Cubic NiGaAl from first principles

This crystal was derived from CuGaAl (F-43m) by replacing Cu by Ni.

How was it computed?
r2SCAN: meta-GGA DFT (our DFT code), gave the structure
HSE06: hybrid DFT (our DFT code), relaxed for itself

Computing times, on virtual CPUs of a shared AMD EPYC server
Method | k-points | One run
r2SCAN (our DFT code) | 12×12×12 | 22 s on 1 CPU
r2SCAN+rVV10 (VASP) | 12×12×12 | not given
HSE06 (our DFT code) | 10×10×10 | 25 s on 4 CPUs
HISS (our DFT code) | 10×10×10 | 27 s on 4 CPUs
PBEsol+DMFT (w2dynamics) | 18×18×18 | not given
One run is the wall time to compute the 3-atom cell from scratch, at fixed geometry with those k-points, plus any analysis of its bands, orbitals and charges, which differs between methods. DMFT's k-points and times are for primitive cells, which can have fewer atoms, and one run covers its bands and all the iterations of its loop.

The properties listed below are for a state with no moment on Ni. The plasma energy is the unscreened one, from the bands' slopes on the Fermi surface, which was sampled on a fine grid of its own, and not on the k-mesh. It is not the plasmon's energy, which is shifted by transitions between bands. Among metals that have been measured, Drude fits to optical data mostly come within 10% of such values for simple and noble metals. They are up to about 40% lower for transition metals and their compounds, and lower still for strongly correlated ones. The resistivity is only the part that phonons cause in a perfect, ordered crystal, by the Boltzmann equation with harmonic phonons and no thermal expansion. In tests, half of 74 compounds measured 1.1 to 2 times r2SCAN's value, or 1.2 to 2.1 times PBEsol's, in part from their defects. A quarter measured more, carbides often several times as much, and a few about a third less than was computed. HSE06 tends to make a metal's bands too wide and its moments too large, so a GGA is often nearer to measurement.

What does the calculation predict?
Property | r2SCAN | HSE06
Formation energy (eV/atom) | −0.399 | −0.429
Volume per atom (Å³) | 14.81 | 14.89
Resistivity from phonons at 300 K (mean over directions), in μΩ cm | 6.05 | n/a
Drude plasma energy (mean over directions), in eV | 8.31 | n/a

It has no band gap in r2SCAN, and the states at the Fermi level are mainly Ga p, Ni d and Al p. It has none in HSE06 or HISS either. RPA@r2SCAN in the program VASP has no result, as it didn't converge within the allowed steps. Dynamical mean-field theory (PBEsol+DMFT in w2dynamics; U = 8.5 eV and J = 0.93 eV on Ni d) describes the paramagnet at 600 K. Such results depend on U and J. The paramagnet is a Fermi liquid. It has a mass enhancement of 1.1 and no large unscreened d moment.

What is known of its stability?
At 0 K, r2SCAN finds no imaginary vibration in a supercell of 192 atoms.

Where are the atoms?
The crystal is cubic, F-43m (No. 216), with a = 5.622 Å. Its sites are Al 4d (1/4, 1/4, 3/4); Ni 4a (0, 0, 0); Ga 4c (1/4, 1/4, 1/4).